Nb2Ru5Ir (Pmmm)

This crystal was built from Nb2Ru5Co (Pmmm; itself made from NbRu3 by substitution) by replacing Co by Ir.

Structure relaxed by r2SCAN in the program VASP. Relaxed separately: the machine-learned potential PET-OMat-S.

Computing times, on virtual CPUs of a shared Intel Xeon server
Method | k-points | One run
r2SCAN (VASP) | 11×10×5 | not given
r2SCAN (GPAW) | 11×10×5 | 13 min on 8 CPUs
r2SCAN+rVV10 (VASP) | 11×10×5 | not given
PET-OMat-S | n/a | under 1 s on 1 CPU
One run is the wall time to compute the 8-atom cell from scratch, at fixed geometry with those k-points, plus any analysis of its bands, orbitals and charges, which differs between methods.

The density of states is a broadened average over interpolated bands, and can be 20% or more from the value at the Fermi level itself.

The crystal is orthorhombic (Pmmm). Its primitive cell in POSCAR format:
Nb2Ru5Ir
1.0
3.8728 0 0
0 3.8808 0
0 0 7.767
Ir Nb Ru
1 2 5
Direct
0.5 0 0
0 0 0.7483
0 0 0.2517
0.5 0.5 0.7499
0 0.5 0
0.5 0.5 0.2501
0.5 0 0.5
0 0.5 0.5

Method | Formation energy (eV/atom) | Volume per atom (Å³) | Bulk modulus (GPa) | Density of states at E_F (states/eV per atom)
r2SCAN | −0.262 | 14.59 | n/a | 1.01
PET-OMat-S | −0.202 | 14.89 | 259 | n/a

It has no band gap in r2SCAN, and the states at the Fermi level are mainly Ru d.

At 0 K, PET-OMat-S finds no imaginary vibration in a supercell of 32 atoms.